Tb4CrGa6Sn6 (Im-3m)

The starting structure is that of Y4FeGa12 (Im-3m), with Y replaced by Tb, Fe replaced by Cr, and the Ga on one of its sites replaced by Sn.

Method
VASP relaxed the atoms and the lattice in PBE, with PBE PAW potentials (Cr_pv, Ga_d, Sn_d, Tb_3), a 520 eV cutoff, Gaussian smearing of 0.1 eV and 4×4×4 k-points along the computed cell's own vectors. The spins are collinear and spin–orbit coupling is left out, so no moment has an orbital part. An atom's moment is the part within a sphere round it, so the atoms' moments needn't add up to the cell's. In a test, such moments on V to Ni lay typically 0.2 to 0.4 μB from measured ordered moments.

Computing times, on virtual CPUs of a shared Intel Xeon server
Method | k-points | Work | Runs | Total CPU time
PBE (VASP) | 4×4×4 | 1 cell of 17 atoms, relaxed | 3 | 44 min
A total includes any relaxation, mostly from another method's geometry, and further runs for band edges, spin states, other properties or references, whose cells and meshes can differ.

The 4f electrons of Tb are frozen in the core, as in Tb³⁺, so no computed moment includes theirs. By Hund's rules the free ion has 9 μB, from spin and orbit together, and a crystal's field can lower that. The PBE formation energy is against the pure elements, each relaxed by the same method, and has no fitted corrections. In a test on known compounds, such values lay typically 0.05 eV per atom from measured enthalpies, and over 0.18 in one case of ten. It doesn't show whether the crystal is stable against other compounds.

Structure
The crystal is cubic, Im-3m (No. 229), with a = 9.107 Å. These and the sites are of the conventional cell, and the computed one has 17 atoms.

Element | Site | Position | Spin moment in PBE, without the 4f electrons of Tb (μB)
Cr | 2a | 0, 0, 0 | 2.14
Ga | 12d | 0, 1/4, 1/2 | −0.01
Sn | 12e | 0, 0, 0.2952 | −0.03
Tb | 8c | 1/4, 1/4, 1/4 | −0.03

Results
Net spin moment of the 17-atom cell, without the 4f electrons of Tb: PBE gives 1.80 μB
Formation energy: PBE gives −0.408 eV/atom
Volume: PBE gives 22.21 Å³ per atom

In PBE the state given has parallel spins, and no gap or one of under 0.1 eV. Its spins started with sizes of 3 μB on Cr. The crystal was relaxed from a start with parallel spins. No other order was tried, so the true one is left open. The relaxation kept the symmetry of the atoms and their starting spins. Any distortions of under 0.02 Å were then averaged out.